Relaxed structures: Bi3V3N8

A uniaxial stress strained Bi3V3N8 along [100]. Positive strain is tensile. Indices refer to the conventional cell of the ordered crystal (Pm). The atoms and the rest of the lattice relaxed, so that the only stress is the imposed one.

Bi3V3N8 (Pm), -0.8% uniaxial strain along [100], relaxed in PBE:
{"group": "Pm", "cell": {"a": 7.786, "b": 3.392, "c": 9.402, "beta": 109.75}, "sites": [["Bi", "1a", 0.3271, 0, 0.4101], ["Bi", "1b", 0.3303, 0.5, 0.0605], ["Bi", "1b", 0.8996, 0.5, 0.304], ["N", "1a", 0.0545, 0, 0.4426], ["N", "1a", 0.1737, 0, 0.9264], ["N", "1a", 0.3691, 0, 0.7238], ["N", "1a", 0.7136, 0, 0.6814], ["N", "1b", 0.0336, 0.5, 0.6805], ["N", "1b", 0.215, 0.5, 0.246], ["N", "1b", 0.6521, 0.5, 0.9104], ["N", "1b", 0.7, 0.5, 0.4382], ["V", "1a", 0.1427, 0, 0.7207], ["V", "1a", 0.6093, 0, 0.829], ["V", "1b", 0.7794, 0.5, 0.6264]]}

Bi3V3N8 (Pm), -1.6% uniaxial strain along [100], relaxed in PBE:
{"group": "Pm", "cell": {"a": 7.724, "b": 3.399, "c": 9.414, "beta": 109.76}, "sites": [["Bi", "1a", 0.3281, 0, 0.4096], ["Bi", "1b", 0.3294, 0.5, 0.0598], ["Bi", "1b", 0.8978, 0.5, 0.3037], ["N", "1a", 0.0532, 0, 0.442], ["N", "1a", 0.1715, 0, 0.9261], ["N", "1a", 0.3706, 0, 0.7253], ["N", "1a", 0.7148, 0, 0.6815], ["N", "1b", 0.0341, 0.5, 0.6796], ["N", "1b", 0.2147, 0.5, 0.246], ["N", "1b", 0.6558, 0.5, 0.9109], ["N", "1b", 0.6965, 0.5, 0.4381], ["V", "1a", 0.1425, 0, 0.721], ["V", "1a", 0.6124, 0, 0.8303], ["V", "1b", 0.7786, 0.5, 0.6261]]}

Bi3V3N8 (Pm), -2.4% uniaxial strain along [100], relaxed in PBE:
{"group": "Pm", "cell": {"a": 7.661, "b": 3.406, "c": 9.429, "beta": 109.65}, "sites": [["Bi", "1a", 0.3296, 0, 0.409], ["Bi", "1b", 0.3275, 0.5, 0.0584], ["Bi", "1b", 0.8969, 0.5, 0.3036], ["N", "1a", 0.0526, 0, 0.4414], ["N", "1a", 0.168, 0, 0.9257], ["N", "1a", 0.3719, 0, 0.7274], ["N", "1a", 0.7156, 0, 0.6814], ["N", "1b", 0.0345, 0.5, 0.6788], ["N", "1b", 0.2151, 0.5, 0.246], ["N", "1b", 0.6595, 0.5, 0.9112], ["N", "1b", 0.6936, 0.5, 0.4381], ["V", "1a", 0.1419, 0, 0.7215], ["V", "1a", 0.6154, 0, 0.8316], ["V", "1b", 0.7778, 0.5, 0.6258]]}

Bi3V3N8 (Pm), -2.4% uniaxial strain along [100], other dimensions held, relaxed in PBE:
{"group": "Pm", "cell": {"a": 7.662, "b": 3.385, "c": 9.365, "beta": 109.3}, "sites": [["Bi", "1a", 0.3319, 0, 0.4108], ["Bi", "1b", 0.3286, 0.5, 0.0578], ["Bi", "1b", 0.8999, 0.5, 0.302], ["N", "1a", 0.0539, 0, 0.4422], ["N", "1a", 0.1668, 0, 0.926], ["N", "1a", 0.3718, 0, 0.7274], ["N", "1a", 0.7143, 0, 0.6813], ["N", "1b", 0.0331, 0.5, 0.6778], ["N", "1b", 0.2166, 0.5, 0.2469], ["N", "1b", 0.6582, 0.5, 0.9145], ["N", "1b", 0.693, 0.5, 0.4356], ["V", "1a", 0.1411, 0, 0.7206], ["V", "1a", 0.614, 0, 0.8329], ["V", "1b", 0.7768, 0.5, 0.6242]]}
